Relaxed structures from a DFT study of Cr on Ti's site in SrTiO3 (Pm-3m)

They can include metastable forms and reference structures, such as a clean host or a free molecule. Learned potentials proposed many of the starting structures, and made any amorphous part.

A periodic cell (CrO78Sr26Ti25, charge +1, atomic moments summing to 0.9 μB), relaxed in r2SCAN:
130
Lattice="11.72 3.9067 0 0 11.72 -3.9067 3.9067 0 11.72" pbc="T T T"
O 0.001 5.863 -1.954
O 5.863 7.819 -1.952
Ti 5.857 9.775 -1.952
O 7.813 9.774 -1.956
Ti 9.766 9.767 -1.953
O 5.849 11.729 -1.951
O 9.761 11.72 -1.97
O 7.797 13.679 -1.957
Ti 9.759 13.678 -1.956
O 11.71 13.675 -1.951
O 1.951 7.816 -1.944
Ti 1.949 9.801 -1.949
O 3.904 9.768 -1.949
O 1.949 11.742 -1.949
Sr 0.009 0.006 0.022
O 5.852 1.962 0.006
Sr 3.904 3.919 0.012
Sr 7.805 3.909 0.006
O 1.957 5.856 0.014
O 5.869 5.871 0.004
O 9.769 5.865 0.007
Sr 3.906 7.827 -0.001
Sr 7.81 7.827 0.008
Sr 11.722 7.83 0.016
O 1.944 9.761 0.002
O 5.86 9.776 0.006
O 9.765 9.77 -0.004
Sr 3.897 11.726 -0.018
Sr 7.815 11.721 -0.005
Sr 11.714 11.732 -0.005
O 9.756 13.676 0
O 1.957 1.939 0.171
Ti 5.843 1.962 1.94
Cr 1.944 1.994 1.957
O 3.871 1.973 1.956
O 1.948 3.864 1.955
O 5.866 3.917 1.958
O 9.77 3.913 1.951
Ti 1.951 5.886 1.957
O 3.91 5.858 1.956
Ti 5.861 5.869 1.956
O 7.829 5.87 1.958
Ti 9.77 5.869 1.97
O 11.758 5.874 1.955
O 1.951 7.808 1.959
O 5.86 7.824 1.968
O 9.772 7.82 1.954
Ti 1.948 9.78 1.951
O 3.901 9.77 1.96
Ti 5.859 9.776 1.957
O 7.812 9.774 1.958
Ti 9.767 9.774 1.954
O 11.723 9.767 1.954
O 5.853 11.732 1.967
O 9.765 11.726 1.957
Ti 9.763 13.682 1.953
O 11.712 13.676 1.966
O 1.955 1.939 3.74
O 5.859 1.959 3.905
Sr 3.902 3.919 3.892
Sr 7.816 3.914 3.903
Sr 11.72 3.915 3.895
O 1.956 5.852 3.897
O 5.866 5.862 3.913
O 9.776 5.864 3.903
Sr 3.909 7.82 3.912
Sr 7.815 7.822 3.912
Sr 11.717 7.826 3.902
O 5.858 9.791 3.921
O 9.766 9.773 3.906
Sr 3.909 11.701 3.912
Sr 7.822 11.712 3.903
Sr 11.714 11.726 3.913
O 9.736 13.682 3.916
O 13.67 13.699 3.899
O 1.952 0.018 5.808
O 3.891 1.956 5.802
Ti 5.859 1.955 5.818
O 11.745 5.863 5.812
O 13.676 7.797 5.793
O 13.672 11.723 5.846
O 7.798 1.959 5.867
O 5.855 3.905 5.869
O 9.767 3.912 5.863
O 3.908 5.863 5.863
Ti 5.859 5.861 5.86
O 7.821 5.863 5.865
Ti 9.767 5.867 5.863
Ti 13.676 5.867 5.931
O 5.86 7.817 5.872
O 9.77 7.817 5.862
O 3.903 9.771 5.86
Ti 5.862 9.769 5.872
O 7.812 9.772 5.864
Ti 9.765 9.771 5.863
O 11.721 9.769 5.861
Ti 13.671 9.775 5.856
O 5.856 11.742 5.92
O 9.762 11.726 5.86
Ti 9.759 13.677 5.864
O 11.71 13.683 5.857
Ti 13.674 13.684 5.862
O 5.828 1.961 7.84
Sr 3.908 3.936 7.819
Sr 7.819 3.925 7.811
Sr 11.705 3.902 7.826
O 5.862 5.838 7.827
O 9.795 5.864 7.81
O 13.702 5.866 7.793
Sr 3.909 7.823 7.82
Sr 7.809 7.824 7.822
Sr 11.707 7.832 7.824
O 13.675 9.744 7.8
O 5.856 9.762 7.822
O 9.764 9.773 7.817
Sr 7.804 11.73 7.829
Sr 11.714 11.725 7.81
O 13.666 13.684 7.808
Ti 5.854 1.961 9.706
O 3.919 1.957 9.831
O 7.786 1.959 9.818
O 5.858 3.892 9.837
O 9.761 3.912 9.769
O 13.677 3.917 9.757
Ti 5.86 5.882 9.777
O 7.819 5.866 9.763
Ti 9.766 5.866 9.774
O 11.733 5.862 9.767
Ti 13.674 5.865 9.814
O 13.675 7.81 9.761

A periodic cell (CrO78Sr26Ti25, charge +2), relaxed in r2SCAN:
130
Lattice="11.72 3.9067 0 0 11.72 -3.9067 3.9067 0 11.72" pbc="T T T"
O 5.845 7.829 -1.951
Ti 1.971 9.705 -1.961
O 3.892 9.808 -1.958
Ti 5.87 9.771 -1.97
O 7.806 9.797 -1.955
Ti 9.767 9.768 -1.967
O 5.822 11.743 -1.956
O 9.771 11.739 -1.951
O 7.793 13.7 -1.973
Ti 9.814 13.675 -1.962
O 1.953 7.832 -1.931
O 1.951 11.867 -1.941
O 11.728 13.709 -1.949
O 5.792 1.965 0.014
Sr 3.935 3.938 -0.041
Sr 7.821 3.918 -0.036
O 1.942 5.802 0.011
O 5.866 5.86 0.005
O 9.817 5.863 0.02
Sr 3.918 7.829 -0.012
Sr 7.802 7.822 -0.018
Sr 11.669 7.841 -0.036
O 1.953 9.819 -0.011
O 5.854 9.771 -0.005
O 9.77 9.769 -0.006
Sr 3.892 11.738 -0.038
Sr 7.829 11.707 -0.006
Sr 11.696 11.727 -0.006
O 9.746 13.679 -0.012
O 1.961 1.952 0.075
Cr 1.953 1.96 1.784
Ti 5.934 1.959 1.919
O 9.803 3.914 1.947
O 3.89 5.822 1.94
Ti 1.925 5.945 1.941
Ti 5.805 5.868 1.946
Ti 9.69 5.861 1.934
O 1.941 7.795 1.928
O 7.814 9.739 1.945
Ti 1.941 9.832 1.947
Ti 5.846 9.776 1.932
Ti 9.754 9.768 1.949
O 9.777 11.712 1.948
O 7.804 13.663 1.932
Ti 9.763 13.686 1.933
O 11.716 13.664 1.939
O 3.747 1.949 1.971
O 1.952 3.744 1.963
O 5.812 3.899 1.964
O 7.824 5.838 1.959
O 11.879 5.854 1.955
O 5.844 7.803 1.953
O 9.798 7.797 1.956
O 11.73 9.718 1.953
O 3.898 9.751 1.957
O 5.861 11.717 1.954
O 1.946 1.954 3.937
O 5.815 1.953 3.889
Sr 3.883 3.904 3.883
Sr 7.821 3.92 3.91
Sr 11.73 3.937 3.882
O 1.96 5.812 3.883
O 5.854 5.876 3.902
O 9.827 5.853 3.893
Sr 3.903 7.835 3.914
Sr 7.802 7.823 3.908
Sr 11.721 7.809 3.885
O 5.861 9.775 3.911
O 9.757 9.772 3.899
Sr 3.884 11.717 3.879
Sr 7.827 11.703 3.878
Sr 11.701 11.735 3.911
O 9.748 13.674 3.905
O 13.65 13.662 3.899
Ti 5.848 1.954 5.787
Ti 5.858 5.855 5.841
O 7.816 5.866 5.83
Ti 9.778 5.867 5.845
Ti 13.671 5.886 5.789
Ti 5.861 9.763 5.845
Ti 9.772 9.761 5.847
O 11.719 9.772 5.845
Ti 13.671 9.769 5.847
O 13.669 11.718 5.831
Ti 9.761 13.674 5.836
O 3.913 1.949 5.878
O 5.864 3.906 5.855
O 9.761 3.906 5.86
O 13.672 3.904 5.885
O 3.908 5.864 5.859
O 11.721 5.858 5.901
O 5.856 7.823 5.893
O 9.766 7.815 5.851
O 13.675 7.818 5.885
O 3.9 9.773 5.853
O 7.808 9.768 5.865
O 5.86 11.739 5.888
O 9.757 11.726 5.859
O 11.703 13.676 5.886
Ti 13.67 13.675 5.85
O 5.865 1.954 7.805
Sr 3.882 3.913 7.774
Sr 7.833 3.921 7.777
Sr 11.717 3.926 7.803
O 5.876 5.847 7.821
O 9.75 5.867 7.815
O 13.699 5.861 7.836
Sr 3.902 7.799 7.79
Sr 7.828 7.801 7.792
Sr 11.724 7.812 7.796
O 5.848 9.82 7.835
O 9.767 9.771 7.808
O 13.668 9.787 7.806
Sr 7.847 11.685 7.775
Sr 11.734 11.709 7.788
O 13.674 13.663 7.81
Sr 15.594 15.604 7.769
Ti 5.86 1.94 9.634
Ti 5.859 5.816 9.749
Ti 13.675 5.862 9.721
O 3.928 1.96 9.803
O 7.794 1.966 9.791
O 5.856 3.897 9.791
O 9.763 3.915 9.764
O 13.664 3.907 9.77
O 3.91 5.88 9.757
O 7.807 5.874 9.785
Ti 9.766 5.865 9.755
O 11.724 5.876 9.785
O 13.672 7.829 9.766

A periodic cell (CrO78Sr26Ti25, charge +2), relaxed in r2SCAN:
130
Lattice="11.72 3.9067 0 0 11.72 -3.9067 3.9067 0 11.72" pbc="T T T"
O 1.925 7.818 -1.959
Ti 1.921 9.645 -1.956
Ti 5.834 9.763 -1.96
O 7.802 9.775 -1.96
Ti 9.749 9.751 -1.963
O 9.796 11.724 -1.972
O 1.955 11.86 -1.954
O 7.822 13.685 -1.955
Ti 9.716 13.66 -1.956
O 11.731 13.744 -1.956
O 3.876 9.817 -1.948
O 5.867 11.723 -1.943
Sr 3.862 3.87 0.02
Sr 7.763 3.872 -0.002
O 1.951 5.867 -0.006
O 5.855 5.867 0.004
O 9.777 5.855 0.009
Sr 3.884 7.79 0.006
Sr 7.767 7.827 -0.01
Sr 11.681 7.826 -0.012
O 1.935 9.798 -0.02
O 5.848 9.757 0.008
O 9.751 9.758 -0.01
Sr 3.893 11.692 -0.001
Sr 7.795 11.706 -0.02
Sr 11.683 11.691 0.01
O 9.752 13.662 0.001
O 1.973 1.991 0.196
Ti 5.776 1.94 1.925
O 1.925 3.873 1.949
O 9.791 3.931 1.949
O 11.81 5.85 1.949
O 1.963 7.81 1.931
O 9.829 7.786 1.941
Ti 1.931 9.735 1.946
Ti 5.831 9.751 1.949
O 11.712 9.775 1.943
Cr 1.792 1.854 1.953
O 3.904 1.958 1.957
O 5.878 3.909 1.956
Ti 1.899 5.815 1.95
O 3.894 5.827 1.954
Ti 5.777 5.844 1.958
O 7.808 5.884 1.956
Ti 9.627 5.851 1.979
O 5.82 7.806 1.976
O 7.804 9.709 1.959
Ti 9.731 9.749 1.951
O 3.89 9.783 1.954
O 5.868 11.712 1.962
O 9.732 11.699 1.953
O 11.696 13.647 1.958
Ti 9.739 13.656 1.956
O 1.968 1.992 3.709
O 5.878 1.952 3.915
Sr 3.851 3.88 3.881
Sr 7.774 3.88 3.911
O 5.856 5.853 3.913
O 9.787 5.86 3.886
Sr 3.873 7.804 3.911
Sr 7.769 7.819 3.929
Sr 11.685 7.828 3.933
O 9.754 9.749 3.901
O 5.846 9.792 3.926
O 13.661 9.777 3.896
Sr 3.882 11.671 3.9
Sr 7.81 11.691 3.888
Sr 11.697 11.709 3.903
O 9.725 13.665 3.912
O 13.658 13.693 3.885
Sr 11.648 3.835 3.963
O 3.885 1.928 5.808
Ti 5.841 1.932 5.795
O 13.645 3.923 5.788
O 11.735 5.87 5.794
O 13.679 7.793 5.803
Ti 13.65 9.751 5.849
O 13.643 11.716 5.846
O 11.697 13.683 5.843
O 7.788 1.959 5.883
O 5.834 3.893 5.884
O 9.771 3.894 5.854
Ti 5.833 5.831 5.855
O 7.814 5.841 5.852
Ti 13.658 5.84 5.946
O 3.897 5.869 5.86
Ti 9.749 5.854 5.867
O 5.861 7.814 5.888
O 9.74 7.804 5.861
Ti 5.842 9.739 5.864
O 11.704 9.745 5.856
O 3.887 9.754 5.858
O 7.794 9.775 5.857
Ti 9.746 9.758 5.859
O 5.832 11.74 5.939
O 9.755 11.714 5.857
Ti 9.739 13.662 5.853
Ti 13.642 13.659 5.855
O 5.813 1.935 7.843
Sr 3.879 3.911 7.798
Sr 7.814 3.898 7.792
Sr 11.691 3.882 7.828
O 5.85 5.838 7.822
O 9.793 5.851 7.802
O 13.686 5.853 7.791
Sr 3.87 7.783 7.795
Sr 7.806 7.789 7.801
Sr 11.689 7.82 7.826
O 13.661 9.746 7.798
O 5.847 9.803 7.833
O 9.746 9.765 7.814
Sr 7.807 11.692 7.798
Sr 11.697 11.711 7.811
O 9.774 13.669 7.812
O 13.659 13.681 7.8
Sr 15.556 15.548 7.768
Ti 5.835 1.913 9.677
O 13.674 3.911 9.749
O 7.804 5.876 9.749
O 13.653 7.804 9.749
O 7.776 1.941 9.814
O 3.91 1.971 9.839
O 5.863 3.891 9.815
O 9.741 3.905 9.767
Ti 5.843 5.784 9.765
Ti 9.738 5.848 9.779
Ti 13.647 5.849 9.829
O 11.719 5.854 9.774
O 9.747 7.818 9.761
O 15.62 9.747 9.762

A periodic cell (CrO36Sr12Ti11, charge -1, atomic moments summing to 2.7 μB), relaxed in r2SCAN:
60
Lattice="3.9067 7.8133 3.9067 3.9067 3.9067 -7.8133 -3.9067 7.8133 -3.9067" pbc="T T T"
Ti 1.919 9.78 -9.758
Cr 1.923 13.652 -9.757
O -0.032 9.701 -9.652
O 1.891 11.68 -9.634
Sr 3.896 7.774 -7.793
O 2.023 9.612 -7.793
Sr -0.017 11.706 -7.818
Sr 3.864 11.715 -7.81
O 1.833 13.766 -7.781
Sr 3.872 15.594 -7.814
O -0.025 9.782 -5.951
O 1.958 11.689 -5.965
O 3.859 5.871 -5.932
Ti 1.921 13.653 -5.889
O 3.879 13.682 -5.934
Ti 1.966 5.84 -5.845
Ti -1.975 9.742 -5.809
Ti 1.933 9.745 -5.848
O 3.876 9.713 -5.754
Ti 5.845 9.714 -5.846
Ti 5.834 13.653 -5.844
O -0.03 5.801 -5.744
O 1.878 7.789 -5.712
O 5.799 11.7 -5.716
O -0.03 13.611 -5.74
O 1.886 15.599 -5.712
O 2.012 5.714 -3.887
Sr -0.047 7.795 -3.881
Sr 3.893 7.791 -3.906
O -1.891 9.63 -3.911
O 5.926 9.626 -3.887
O 1.84 9.865 -3.895
Sr -0.04 11.688 -3.876
Sr 3.887 11.696 -3.895
Sr 7.796 11.709 -3.882
O 2.017 13.52 -3.885
O 5.735 13.776 -3.889
Sr 3.878 15.605 -3.901
O 1.967 7.787 -2.073
O 5.86 11.693 -2.062
O 1.964 15.604 -2.069
O -0.023 5.866 -2.031
O 3.879 9.776 -2.035
Ti 1.947 13.646 -1.956
O -0.024 13.695 -2.034
Ti 1.925 5.836 -1.938
O -0.012 9.71 -1.854
Ti 1.883 9.741 -1.938
Ti 5.814 9.748 -1.926
O -0.03 1.894 -1.85
O 1.893 3.888 -1.819
O 1.897 11.697 -1.812
O 1.828 5.971 0.011
Sr 3.882 7.792 0.017
O 2.019 9.614 0.016
O 5.738 9.871 0.015
Sr 3.872 11.7 0.015
O 1.828 13.761 0.014
O 1.958 3.904 1.85
O 1.958 11.693 1.842

A periodic cell (CrO78Sr26Ti25, charge -1, atomic moments summing to 2.7 μB), relaxed in r2SCAN:
130
Lattice="11.72 3.9067 0 0 11.72 -3.9067 3.9067 0 11.72" pbc="T T T"
O 3.917 9.762 -2.055
O 5.883 11.707 -2.068
O 1.972 7.799 -2.038
Ti 5.859 9.761 -1.954
Ti 9.768 9.759 -1.954
O 7.824 13.671 -2.035
Ti 9.752 13.669 -1.954
O 7.821 9.743 -1.853
Ti 1.948 9.807 -1.95
O 1.949 11.702 -1.876
O 11.728 13.647 -1.86
O 5.856 7.801 -1.84
O 9.763 11.708 -1.846
Sr 0.01 0.006 0.006
O 2.026 1.864 -0.012
O 5.798 2.057 -0.008
Sr 3.904 3.894 0.014
Sr 7.822 3.897 0.002
O 5.941 5.739 -0.001
O 1.863 5.937 0
O 9.697 5.957 0.005
Sr 3.913 7.805 0.002
Sr 7.826 7.804 0.002
Sr 11.742 7.79 0.004
O 9.873 9.649 0.005
O 2.057 9.675 0.002
O 5.764 9.867 -0.005
Sr 3.897 11.727 -0.003
Sr 7.812 11.718 0
Sr 11.726 11.715 0.002
O 9.692 13.779 0.001
O 9.78 3.897 1.848
O 5.875 7.811 1.847
O 9.782 11.717 1.842
O 1.969 3.91 1.877
O 3.909 5.872 1.865
Ti 9.817 5.855 1.94
O 11.715 5.865 1.89
O 7.817 9.776 1.853
O 1.972 11.715 1.874
O 11.727 13.688 1.863
Cr 1.959 1.946 1.953
O 3.923 1.933 2.018
Ti 5.821 1.947 1.967
Ti 1.973 5.805 1.952
O 7.813 5.847 2.032
Ti 5.888 5.852 1.954
O 1.943 7.814 2.042
Ti 1.963 9.737 1.955
Ti 5.872 9.761 1.954
Ti 9.781 9.759 1.955
O 5.855 11.715 2.046
O 7.822 13.659 2.03
Ti 9.775 13.666 1.957
O 5.858 3.903 2.057
O 9.753 7.812 2.071
O 3.913 9.752 2.05
O 11.72 9.756 2.055
O 5.942 1.843 3.902
O 1.893 2.029 3.918
Sr 3.91 3.886 3.901
Sr 7.814 3.901 3.904
Sr 11.732 3.906 3.894
O 9.836 5.739 3.915
O 2.051 5.774 3.914
O 5.776 5.951 3.904
Sr 3.911 7.803 3.902
Sr 7.826 7.803 3.904
Sr 11.736 7.793 3.896
O 5.965 9.665 3.901
O 9.67 9.876 3.909
Sr 3.912 11.717 3.905
Sr 7.813 11.724 3.914
Sr 11.735 11.702 3.906
O 9.86 13.551 3.904
O 13.59 13.755 3.911
O 9.782 7.807 5.744
O 3.916 1.962 5.794
O 5.877 3.9 5.757
Ti 13.677 5.841 5.814
O 7.814 5.866 5.78
O 3.915 9.774 5.761
O 11.725 9.772 5.764
O 5.882 11.706 5.764
O 13.696 11.715 5.775
Ti 5.866 1.949 5.882
O 11.72 5.845 5.938
Ti 5.865 5.857 5.86
Ti 9.769 5.852 5.852
O 5.848 7.803 5.941
Ti 5.863 9.767 5.861
Ti 9.772 9.759 5.86
Ti 13.683 9.751 5.86
Ti 9.772 13.669 5.867
O 11.731 13.652 5.942
Ti 13.679 13.664 5.859
O 9.759 3.903 5.979
O 3.91 5.837 5.954
O 13.664 7.812 5.956
O 7.819 9.743 5.958
O 9.761 11.711 5.974
O 5.797 2.036 7.807
Sr 3.914 3.894 7.815
Sr 7.815 3.901 7.822
Sr 11.728 3.9 7.805
O 5.95 5.764 7.809
O 13.746 5.76 7.82
O 9.69 5.967 7.817
Sr 3.915 7.809 7.816
Sr 7.809 7.816 7.815
Sr 11.733 7.794 7.804
O 9.872 9.643 7.812
O 5.77 9.834 7.806
O 13.584 9.855 7.82
Sr 7.806 11.726 7.825
Sr 11.719 11.718 7.814
O 13.773 13.566 7.816
O 9.785 3.896 9.649
O 7.824 1.953 9.685
O 3.912 5.859 9.674
O 11.722 5.86 9.695
Ti 13.678 5.851 9.743
O 13.69 7.803 9.672
O 3.91 1.927 9.832
Ti 5.867 1.955 9.812
O 5.853 3.897 9.845
Ti 5.862 5.876 9.769
Ti 9.768 5.855 9.766
O 13.669 3.898 9.872
O 7.817 5.832 9.853

A periodic cell (CrO36Sr12Ti11, charge +2), relaxed in HSE06:
60
Lattice="3.9067 7.8133 3.9067 3.9067 3.9067 -7.8133 -3.9067 7.8133 -3.9067" pbc="T T T"
O 0.008 9.78 -9.762
Cr 1.927 13.481 -9.753
Ti 1.975 9.607 -9.727
O 1.996 13.697 -8.046
O 1.973 5.858 -7.798
Sr -0.018 7.824 -7.792
O -1.958 9.748 -7.784
O 1.953 9.799 -7.846
Sr 3.868 15.566 -7.838
Sr -0.055 11.677 -7.749
O 0.013 5.846 -5.853
Ti 1.817 5.86 -5.864
O 4.127 5.889 -5.899
O 1.994 7.807 -5.868
Ti 5.812 9.679 -5.894
Ti -1.986 9.753 -5.915
O 0.016 9.764 -5.855
O 3.91 9.805 -5.87
O 1.952 11.759 -5.927
O 3.899 13.692 -5.878
O 1.958 15.629 -5.906
O 2.017 3.925 -5.838
O -1.923 7.822 -5.816
Ti 1.931 9.776 -5.835
Ti 5.83 13.587 -5.848
Ti 1.945 13.674 -5.719
O -1.966 5.878 -3.895
O 2.001 5.862 -3.925
Sr 0.015 7.84 -3.903
Sr 3.9 7.814 -3.907
O 1.955 9.802 -3.926
O 5.85 9.81 -3.887
Sr -0.054 11.66 -3.862
Sr 3.89 11.685 -3.902
Sr 7.757 11.7 -3.941
O 1.951 13.691 -3.916
O -1.912 9.786 -3.777
O -0.01 5.889 -1.98
Ti 1.966 5.869 -1.97
O 3.924 5.887 -2.005
O 1.932 7.84 -1.98
O -1.947 7.915 -1.978
O -0.112 9.771 -1.991
Ti 5.911 9.767 -2.015
O 0.016 1.953 -1.925
O -1.935 3.913 -1.946
O 1.959 3.909 -1.936
Ti 2.001 9.779 -1.929
O 3.886 9.794 -1.946
O 1.914 11.734 -1.946
O 0.013 13.726 -1.94
Ti 1.859 13.677 -1.857
Sr 0.027 3.86 0.021
O 1.972 5.901 -0.018
Sr 0.033 7.771 0.027
Sr 3.883 7.816 -0.005
O 1.937 9.776 -0.007
Sr 3.917 11.692 0.005
O 1.968 3.975 1.948
O 1.956 7.851 1.956

A periodic cell (CrO36Sr12Ti11, charge +1, net moment 1 μB), relaxed in HSE06:
60
Lattice="3.9067 7.8133 3.9067 3.9067 3.9067 -7.8133 -3.9067 7.8133 -3.9067" pbc="T T T"
O 1.942 11.669 -9.77
Cr 1.922 13.779 -9.766
O 1.942 15.56 -9.765
Ti 1.944 9.84 -9.722
O 1.967 13.604 -8.036
Sr 3.909 3.941 -7.798
Sr 0.031 7.812 -7.806
Sr 3.887 7.831 -7.82
O 1.931 9.73 -7.806
Sr 0.007 11.74 -7.834
Ti -1.948 9.741 -5.964
O 1.969 3.888 -5.855
O 0.009 5.859 -5.86
Ti 1.934 5.861 -5.866
O 3.926 5.887 -5.866
O 3.913 9.753 -5.876
O 1.952 11.723 -5.902
O 0.015 13.666 -5.924
O 3.898 13.655 -5.926
O 1.953 15.599 -5.946
O 5.858 15.592 -5.855
O 3.897 17.549 -5.853
O -1.954 7.807 -5.81
O 1.949 7.803 -5.846
O -0.014 9.755 -5.803
Ti 1.952 9.763 -5.838
Ti 1.949 13.663 -5.759
O 1.956 13.696 -3.951
O 1.948 5.82 -3.9
Sr -0.005 7.823 -3.884
Sr 3.878 7.818 -3.905
O 1.971 9.771 -3.914
O 5.864 9.761 -3.913
Sr -0.006 11.703 -3.893
Sr 3.909 11.713 -3.885
O 5.829 13.649 -3.909
O 1.95 17.543 -3.871
O -1.929 9.707 -3.685
Ti 1.942 5.835 -1.972
O 1.944 7.804 -1.957
O 3.915 9.758 -1.955
Ti 5.861 9.757 -2.043
O 1.979 11.728 -1.978
O 0.004 13.647 -1.96
O 0.017 1.932 -1.878
O 1.954 3.871 -1.886
O 0.003 5.835 -1.942
O 0.009 9.808 -1.947
Ti 1.933 9.76 -1.944
Ti 1.936 13.66 -1.866
O 1.983 5.841 0
Sr -0.01 7.839 -0.013
Sr 3.874 7.819 -0.026
O 1.999 9.758 0.004
Sr 0.007 11.717 0.006
Sr 3.893 11.722 -0.015
O 1.952 13.628 -0.012
Ti 1.948 5.934 1.911
O 1.961 7.775 1.939
Ti 1.954 9.826 1.954

A periodic cell (CrO36Sr12Ti11, net moment 2 μB), relaxed in HSE06:
60
Lattice="3.9067 7.8133 3.9067 3.9067 3.9067 -7.8133 -3.9067 7.8133 -3.9067" pbc="T T T"
Sr 0.008 11.731 -11.704
O 1.95 7.826 -9.767
O -0.001 9.781 -9.763
Ti 1.947 9.759 -9.766
O 1.951 11.78 -9.765
Cr 1.952 13.67 -9.766
O 1.948 13.672 -7.866
Sr 0.001 7.813 -7.811
Sr 3.918 7.796 -7.797
O 1.949 9.786 -7.819
Sr 0.006 11.732 -7.83
O -0.001 5.868 -5.86
Ti 1.974 5.861 -5.859
O 3.89 5.851 -5.861
O 1.948 7.819 -5.869
Ti -1.952 9.768 -5.856
O -0.004 9.772 -5.852
Ti 1.956 9.767 -5.86
O 3.909 9.756 -5.864
O 1.956 11.727 -5.873
O 0.003 13.667 -5.869
Ti 1.949 13.671 -5.862
O 3.907 13.672 -5.875
Ti 5.858 13.669 -5.86
O 1.959 15.619 -5.876
O -1.959 7.821 -5.845
O -1.955 5.88 -3.898
O 1.945 5.85 -3.904
Sr -0.009 7.827 -3.891
Sr 3.914 7.797 -3.922
O 5.861 9.746 -3.917
O -1.949 9.77 -3.856
O 1.96 9.776 -3.91
Sr -0.008 11.707 -3.89
Sr 3.907 11.719 -3.902
O 1.956 13.681 -3.915
O 5.847 13.674 -3.914
O 1.95 17.571 -3.9
O -0.004 5.871 -1.951
Ti 1.948 5.858 -1.953
O 0.016 9.773 -1.953
Ti 1.929 9.764 -1.954
O 3.907 9.758 -1.955
Ti 5.847 9.766 -1.953
O -1.952 11.664 -1.958
O 5.847 11.713 -1.964
O 0 13.659 -1.958
Ti 1.963 13.673 -1.952
O -0.001 1.955 -1.94
O 1.95 3.9 -1.942
O 1.958 7.808 -1.946
O 1.965 11.727 -1.943
O 1.957 5.842 0.004
Sr -0.013 7.826 -0.016
Sr 3.903 7.812 -0.001
O 1.966 9.766 0.006
Sr -0.011 11.705 -0.016
Sr 3.904 11.718 -0.004
Ti 1.957 5.858 1.954
O 1.956 7.803 1.953

A periodic cell (CrO36Sr12Ti11, charge -1, net moment 3 μB), relaxed in HSE06:
60
Lattice="3.9067 7.8133 3.9067 3.9067 3.9067 -7.8133 -3.9067 7.8133 -3.9067" pbc="T T T"
Ti 1.943 9.797 -9.775
O 1.957 9.759 -7.809
Sr 0.007 11.726 -7.828
O 1.948 13.672 -7.784
O -0.004 5.866 -5.859
Ti 1.992 5.861 -5.857
O 3.876 5.857 -5.859
O 1.949 7.816 -5.857
O 5.858 7.844 -5.86
O 0.003 9.766 -5.869
Ti 1.956 9.766 -5.864
O 3.901 9.776 -5.861
O 1.947 11.715 -5.854
Ti 1.949 13.671 -5.899
O 3.907 13.669 -5.858
O 1.952 15.626 -5.853
O 5.857 15.621 -5.861
O 3.902 17.575 -5.858
Ti -1.951 9.767 -5.821
O 1.951 1.957 -3.91
O 1.946 5.863 -3.903
Sr -3.899 7.817 -3.898
Sr -0.014 7.819 -3.899
Sr 3.918 7.806 -3.915
O -1.949 9.767 -3.937
O 1.959 9.762 -3.91
O 5.859 9.773 -3.903
Sr -0.009 11.713 -3.894
Sr 3.911 11.72 -3.907
O 1.954 13.669 -3.904
O 5.854 13.675 -3.907
Sr 3.906 15.625 -3.913
O -0.001 1.957 -1.956
O 1.958 3.91 -1.96
O 0.004 5.85 -1.952
O -1.952 7.782 -1.954
O 1.957 7.809 -1.957
Cr -1.954 9.766 -1.954
O 0.029 9.768 -1.955
Ti 1.913 9.764 -1.957
O 3.91 9.76 -1.955
O 1.963 11.719 -1.958
O 5.848 11.72 -1.951
O 0.003 13.677 -1.957
Ti 1.972 13.672 -1.973
O 1.953 15.626 -1.962
Ti 1.948 5.859 -1.95
O 3.903 5.859 -1.945
Ti 5.839 9.766 -1.934
Sr 0.008 3.896 0.008
O 1.949 5.867 -0.005
Sr -0.009 7.822 -0.008
Sr 3.905 7.813 0.006
O 1.959 9.764 0
Sr -0.009 11.714 -0.008
Sr 3.9 11.718 0
O 1.953 13.666 -0.004
Ti 1.961 5.827 1.961
O 1.956 7.819 1.954
Ti 1.952 9.765 1.953

A periodic cell (CrO36Sr12Ti11, charge +1, net moment 1 μB), relaxed in DD-RSH-CAM:
60
Lattice="3.9067 7.8133 3.9067 3.9067 3.9067 -7.8133 -3.9067 7.8133 -3.9067" pbc="T T T"
O 1.941 11.648 -9.767
Cr 1.913 13.789 -9.765
O 1.938 15.55 -9.763
Ti 1.943 9.833 -9.722
O 1.97 13.597 -8.053
Sr 3.912 3.949 -7.793
Sr 0.028 7.813 -7.804
Sr 3.885 7.832 -7.82
O 1.933 9.724 -7.808
Sr 0.011 11.745 -7.845
Ti -1.948 9.747 -5.979
O 1.976 3.891 -5.862
O 0.01 5.858 -5.857
Ti 1.928 5.866 -5.865
O 3.936 5.892 -5.862
O 3.913 9.755 -5.876
O 1.948 11.721 -5.896
O 0.018 13.662 -5.917
O 3.894 13.653 -5.915
O 1.951 15.594 -5.938
O 3.894 17.536 -5.86
O -1.952 7.81 -5.81
O 1.943 7.803 -5.844
O -0.015 9.758 -5.81
Ti 1.951 9.767 -5.841
Ti 1.948 13.665 -5.745
O 1.947 5.819 -3.899
Sr -0.01 7.83 -3.878
Sr 3.874 7.82 -3.905
O 1.974 9.77 -3.917
O 5.864 9.762 -3.915
Sr -0.009 11.704 -3.888
Sr 3.907 11.718 -3.879
O 1.953 13.692 -3.941
O 5.833 13.653 -3.905
O 1.953 17.547 -3.878
O -1.924 9.698 -3.663
Ti 1.941 5.838 -1.974
O 1.948 7.802 -1.96
O 3.919 9.756 -1.959
Ti 5.861 9.757 -2.05
O 1.982 11.726 -1.973
O 0.005 13.648 -1.953
O 0.022 1.93 -1.886
O 1.958 3.872 -1.894
O 0.008 5.829 -1.942
O 0.012 9.807 -1.947
Ti 1.929 9.766 -1.947
Ti 1.934 13.665 -1.861
O 1.982 5.843 0.006
Sr -0.016 7.848 -0.022
Sr 3.876 7.826 -0.03
O 1.997 9.756 0.001
Sr 0.007 11.713 0.005
Sr 3.894 11.721 -0.024
O 1.952 13.625 -0.011
Ti 1.947 5.948 1.909
O 1.959 7.777 1.94
Ti 1.955 9.826 1.953
O 1.956 11.67 1.956
